ScMn3ZnO8 (P63mc)

The starting structure is that of ScMo3ZnO8 (P63mc), with Mo replaced by Mn.

Method
VASP relaxed the atoms and the lattice in PBE+U, with PBE PAW potentials (O, Sc_sv, Mn_pv, Zn), a 520 eV cutoff, Gaussian smearing of 0.05 eV, U = 3.9 eV on Mn d and 5×5×3 k-points along the computed cell's own vectors. r2SCAN was run once at that geometry, with no U, from the same starting spins. The spins are collinear and spin–orbit coupling is left out, so no moment has an orbital part. An atom's moment is the part within a sphere round it, so the atoms' moments needn't add up to the cell's. In a test, such moments on V to Ni lay typically 0.2 to 0.4 μB from measured ordered moments. In a test, a search of spin orders like the one below ended with antiparallel spins for three in four known antiferromagnets, and with parallel ones for seven in eight ferromagnets.

Computing times, on virtual CPUs of a shared Intel Xeon server
Method | k-points | Work | Runs | Total CPU time
PBE+U (VASP) | 5×5×3 | 1 cell of 26 atoms, relaxed | 6 | 4 h
r2SCAN (VASP) | 5×5×3 | 1 cell of 26 atoms, fixed geometry | 1 | 56 min
A total includes any relaxation, mostly from another method's geometry, and further runs for band edges, spin states, other properties or references, whose cells and meshes can differ.

A machine-learned potential finds that the relaxed structure, once disturbed, distorts and gains about 7 meV per atom or more. In a metal, r2SCAN tends to overstate moments. The PBE+U formation energy is against the pure elements, each relaxed by the same method but with no U on Mn. It includes the fitted corrections of Wang et al. (2021) that the Materials Project uses: −0.687 eV for each O and −1.668 eV for each Mn. In a test on known compounds, such values lay typically 0.05 eV per atom from measured enthalpies, and over 0.18 in one case of ten. It doesn't show whether the crystal is stable against other compounds.

Results
Net spin moment of the 26-atom cell: PBE+U gives 20.00 μB, r2SCAN gives 20.00 μB
Formation energy: PBE+U gives −2.260 eV/atom
Volume: PBE+U gives 11.13 Å³ per atom

In PBE+U the state given has parallel spins, and no gap or one of under 0.1 eV. Its spins started with sizes of 5 μB on Mn. The crystal was first relaxed from a start with parallel spins, and two other patterns of signs were then tried at that geometry. The first state is the one given. The nearest other had antiparallel spins that cancel, and lay 18 meV per atom of Mn above it. An order that wasn't tried may lie lower. The relaxation kept the symmetry of the atoms and their starting spins. Any distortions of under 0.02 Å were then averaged out.

Structure
The crystal is hexagonal, P63mc (No. 186), with a = 5.939 Å, c = 9.469 Å. These and the sites are of the conventional cell, and the computed one has 26 atoms.

Element | Site | Position | Spin moment in PBE+U (μB) | Spin moment in r2SCAN (μB)
O | 6c | 0.3201, 0.1601, 0.1460 | −0.07 | 0.00
O | 6c | 0.0364, 0.5182, 0.3673 | −0.08 | −0.04
O | 2a | 0, 0, 0.3577 | −0.13 | 0.01
O | 2b | 1/3, 2/3, 0.1385 | −0.08 | −0.01
Sc | 2b | 2/3, 1/3, 0.0353 | 0.04 | 0.04
Mn | 6c | 0.1632, 0.3263, 0.2490 | 3.49 | 3.26
Zn | 2b | 2/3, 1/3, 0.4248 | 0.02 | 0.02